Relaxed structures: Cs4PdPtC4

The amount of Ba in Cs4PdPtC4 was varied, by putting it in place of one Cs atom (15-fold site) in cells of 30 and 10 atoms. In each cell the atoms and the lattice relaxed.

Ba substituting for Cs (15-fold site) in Cs4PdPtC4 (P-3m1), 8.33% Ba, relaxed in PBE (VASP):
{"group": "P31m", "cell": {"a": 9.865, "c": 10.543}, "sites": [["Ba", "1a", 0, 0, 0.8779], ["C", "3c", 0, 0.3045, 0.8096], ["C", "3c", 0, 0.313, 0.6885], ["C", "3c", 0, 0.3192, 0.1867], ["C", "3c", 0, 0.3298, 0.3073], ["Cs", "1a", 0, 0, 0.3572], ["Cs", "2b", "1/3", "2/3", 0.3672], ["Cs", "2b", "1/3", "2/3", 0.8642], ["Cs", "3c", 0, 0.6556, 0.146], ["Cs", "3c", 0, 0.6593, 0.6327], ["Pd", "3c", 0, 0.327, 0.4984], ["Pt", "3c", 0, 0.3045, 0.9983]]}

Ba substituting for Cs (15-fold site) in Cs4PdPtC4 (P-3m1), 25% Ba, spin-polarized, relaxed in PBE (VASP) (doubtful):
10
Lattice="2.7832 -4.8207 0 2.7832 4.8207 0 0 0 10.5793" pbc="T T T"
Pt 0 0 0.121
Ba 2.783 -1.607 1.178
C 0 0 2.115
C 0 0 3.397
Cs 2.783 1.607 3.826
Pd 0 0 5.406
Cs 2.783 -1.607 6.648
C 0 0 7.43
C 0 0 8.706
Cs 2.783 1.607 8.78
